Relaxed structures: GeSi8C

Films of GeSi8C with (11-20) faces were cut to different thicknesses. Each has the bulk's composition, and bare surfaces. Indices refer to the conventional cell of the ordered crystal (R3m). The in-plane lattice was held at the bulk's, and all atoms relaxed.

GeSi8C (R3m), relaxed in PBEsol:
{"group": "R3m", "cell": {"a": 3.713, "c": 45.928}, "sites": [["C", "3a", 0, 0, 0.349], ["Ge", "3a", 0, 0, 0.5513], ["Si", "3a", 0, 0, 0.0966], ["Si", "3a", 0, 0, 0.1477], ["Si", "3a", 0, 0, 0.3075], ["Si", "3a", 0, 0, 0.4994], ["Si", "3a", 0, 0, 0.694], ["Si", "3a", 0, 0, 0.745], ["Si", "3a", 0, 0, 0.9044], ["Si", "3a", 0, 0, 0.9552]]}

The (11-20) surface of GeSi8C (R3m), 3.7 Å film, relaxed in PBEsol:
20
Lattice="15.4589 0.0001 0 -0.8919 6.3693 0 0 0 14.8566" pbc="T T F"
Si 8.365 2.187 6.146
Ge 4.795 5.591 6.081
Si 1.931 2.974 6.24
Si 11.131 5.022 6.256
Si 10.313 3.02 7.139
Si 7.582 0.238 7.243
Si 3.918 3.684 7.299
Si 13.172 5.491 7.303
C 14.69 0.849 7.37
Si 1.025 1.198 7.449
Si 0.579 4.383 7.408
C 14.244 4.034 7.487
Si 4.364 0.5 7.558
Si 13.618 2.307 7.554
Si 7.136 3.422 7.613
Si 9.867 6.205 7.718
Si 11.577 1.838 8.601
Si 1.485 6.158 8.616
Si 7.919 5.372 8.71
Ge 5.241 2.406 8.775

The (11-20) surface of GeSi8C (R3m), 5.6 Å film, relaxed in PBEsol:
30
Lattice="15.4589 0.0001 0 -0.8919 6.3693 0 0 0 16.7133" pbc="T T F"
Si 8.235 2.445 6.108
Si 11.161 4.982 6.062
Ge 4.667 6.024 6.07
Si 1.458 3.577 6.154
Si 10.406 2.917 6.938
Si 7.742 0.321 7.031
Si 3.655 3.983 7.049
Si 1.082 1.434 7.054
Si 13.234 5.303 7.115
C 14.809 0.739 7.553
Si 11.484 1.43 8.357
Si 13.685 2.095 8.357
Ge 5.037 2.437 8.357
Si 7.467 2.774 8.357
C 14.095 4.046 8.357
Si 0.569 4.061 8.357
Si 8.053 5.171 8.357
Si 10.495 5.399 8.357
Si 1.441 6.306 8.357
Si 3.756 6.332 8.357
C 14.809 0.739 9.16
Si 13.234 5.303 9.598
Si 7.742 0.321 9.682
Si 1.082 1.434 9.659
Si 3.655 3.983 9.664
Si 10.406 2.917 9.776
Si 8.235 2.445 10.605
Si 1.458 3.577 10.56
Ge 4.667 6.024 10.643
Si 11.161 4.982 10.651

The (11-20) surface of GeSi8C (R3m), 7.4 Å film, relaxed in PBEsol:
40
Lattice="15.4589 0.0001 0 -0.8919 6.3693 0 0 0 18.5699" pbc="T T F"
Ge 4.467 6.147 5.883
Si 8.324 2.372 6.034
Si 11.257 5.012 6.142
Si 1.502 3.499 6.184
Si 7.595 0.281 6.809
Si 3.743 4.047 6.834
Si 10.469 2.94 6.868
Si 0.981 1.355 7.036
C 14.753 0.751 7.328
Si 13.271 5.336 7.35
Si 4.566 0.27 8.195
Si 7.428 2.995 8.153
Si 10.168 5.673 8.155
Ge 5.032 2.651 8.297
Si 0.636 4.208 8.28
Si 2.244 0.052 8.422
Si 11.531 1.602 8.422
Si 13.856 1.962 8.449
C 14.195 4.034 8.362
Si 7.83 5.324 8.356
Si 1.798 3.237 10.148
Si 11.085 4.786 10.148
Si 13.41 5.147 10.121
C 14.641 0.849 10.208
Si 8.276 2.14 10.214
Si 1.082 1.023 10.29
Ge 4.586 5.836 10.273
Si 10.614 2.489 10.415
Si 4.12 3.454 10.375
Si 6.982 6.18 10.416
Si 13.717 2.151 11.22
C 14.307 3.935 11.242
Si 0.535 4.539 11.534
Si 4.189 0.862 11.736
Si 10.023 6.125 11.702
Si 7.149 3.465 11.761
Si 1.948 0.314 12.386
Si 11.703 1.827 12.428
Si 7.878 5.557 12.536
Ge 4.913 2.962 12.687
